AgCuHgSiSe4 (I-4)

The starting structure is a calculated one from the Open Quantum Materials Database.

How was it computed?
HSE06: hybrid DFT (VASP), gave the structure
r2SCAN: meta-GGA DFT (VASP), relaxed for itself
PET-OMAD-S: machine-learned potential, relaxed for itself

Computing times, on virtual CPUs of a shared Intel Xeon server
Method | k-points | One run
HSE06 (VASP) | 3×3×3 | 5.6 min on 6 CPUs
r2SCAN (VASP) | 7×7×7 | 4.2 min on 8 CPUs
r2SCAN+rVV10 (VASP) | 7×7×7 | 5 min on 16 CPUs
SCAN0 (VASP) | 4×4×4 | 17 min on 16 CPUs
PET-OMAD-S | n/a | under 1 s on 1 CPU
One run is the wall time to compute the 8-atom cell from scratch, at fixed geometry with those k-points, plus any analysis of its bands, orbitals and charges, which differs between methods. Semilocal runs correct the energies, forces and stresses of HSE06 (VASP) for a coarse k-mesh, and a single run's time leaves them out.

Spin-orbit coupling is left out of the properties listed below, though the crystal holds Hg. Optical values are for the mean permittivity over polarisations, from direct transitions, broadened by 0.1 eV or more, and lack excitons, local fields and phonons. They have a k-mesh of their own (10×10×10), which can leave them a few per cent off. For HSE06 they come from its own bands, often on a coarser mesh. The onset of absorption is not the band gap. In tests on known crystals, it was typically 23% too low in PBEsol and 8% too low in r2SCAN, but 9% too high with the hybrid HSE06. In tests on transparent crystals, the index at 589 nm was typically 11% too high in PBEsol and 6% too high in r2SCAN, and 3 or 4% off with the hybrid HSE06. The HSE06 k-mesh is coarse, which can put its gap about 0.05 eV off.

Where are the atoms?
The crystal is tetragonal (I-4). Its primitive cell in POSCAR format:
AgCuHgSiSe4
1.0
-2.9157 2.9157 5.7178
2.9157 -2.9157 5.7178
2.9157 2.9157 -5.7178
Si Cu Se Ag Hg
1 1 4 1 1
Direct
0.75 0.25 0.5
0.5 0.5 0
0.4225 0.8932 0.0605
0.1068 0.1674 0.5294
0.8326 0.362 0.9395
0.638 0.5775 0.4706
0 0 0
0.25 0.75 0.5

Cu has 4 Se at 2.44 Å; Si has 4 Se at 2.29 Å; Ag has 4 Se at 2.64 Å.

What is known of its stability?
At 0 K, PET-OMAD-S finds no imaginary vibration in a supercell of 64 atoms.

What does the calculation predict?
Property | HSE06 | r2SCAN | PET-OMAD-S
Band gap (eV) | 0.94 | 0.16 | n/a
Formation energy (eV/atom) | −0.392 | −0.332 | −0.254
Volume per atom (Å³) | 24.30 | 24.11 | 23.48
Onset of strong absorption (10 per μm), in eV | 2.30 | 1.48 | n/a
Reflectance at 589 nm (%) | 25.2 | 27.0 | n/a
Refractive index at 589 nm | 2.98 | 2.84 | n/a

In HSE06 the valence edge is mainly Se p and Cu d; the conduction edge is mainly Hg s and Se s. SCAN0 typically makes a semiconductor's gap 0.7 eV too wide. The hybrid SCAN0 in the program VASP disagrees on the band gap, giving 1.62 eV.